Relaxed structures: ScTaFe2

In ScTaFe2, one Fe atom in 16 was replaced by Al, Mn or Ni. All runs used one cell of 32 atoms, in which the atoms and the lattice relaxed.

Al substituting for Fe in ScTaFe2 (Fm-3m), 1 in 16, spin-polarized, relaxed in PBEsol (VASP):
{"group": "F-43m", "cell": {"a": 12.171}, "sites": [["Al", "4a", 0, 0, 0], ["Fe", "4b", 0, 0, 0.5], ["Fe", "4c", 0.25, 0.25, 0.25], ["Fe", "4d", 0.25, 0.25, 0.75], ["Fe", "24f", 0, 0, 0.2477], ["Fe", "24g", 0.0006, 0.25, 0.75], ["Sc", "16e", 0.1236, 0.1236, 0.6236], ["Sc", "16e", 0.1275, 0.1275, 0.1275], ["Ta", "16e", 0.1248, 0.1248, 0.3752], ["Ta", "16e", 0.1287, 0.1287, 0.8713]]}

Mn substituting for Fe in ScTaFe2 (Fm-3m), 1 in 16, relaxed in PBEsol (VASP):
{"group": "F-43m", "cell": {"a": 12.115}, "sites": [["Fe", "4b", 0, 0, 0.5], ["Fe", "4c", 0.25, 0.25, 0.25], ["Fe", "4d", 0.25, 0.25, 0.75], ["Fe", "24f", 0, 0, 0.2507], ["Fe", "24g", 0.0003, 0.25, 0.25], ["Mn", "4a", 0, 0, 0], ["Sc", "16e", 0.1252, 0.1252, 0.1252], ["Sc", "16e", 0.1254, 0.1254, 0.6254], ["Ta", "16e", 0.1243, 0.1243, 0.8757], ["Ta", "16e", 0.1248, 0.1248, 0.3752]]}

Ni substituting for Fe in ScTaFe2 (Fm-3m), 1 in 16, relaxed in PBEsol (VASP):
{"group": "F-43m", "cell": {"a": 12.124}, "sites": [["Fe", "4b", 0, 0, 0.5], ["Fe", "4c", 0.25, 0.25, 0.25], ["Fe", "4d", 0.25, 0.25, 0.75], ["Fe", "24f", 0, 0, 0.2501], ["Fe", "24g", 0.0004, 0.25, 0.75], ["Ni", "4a", 0, 0, 0], ["Sc", "16e", 0.1244, 0.1244, 0.6244], ["Sc", "16e", 0.125, 0.125, 0.125], ["Ta", "16e", 0.1248, 0.1248, 0.3752], ["Ta", "16e", 0.1262, 0.1262, 0.8738]]}
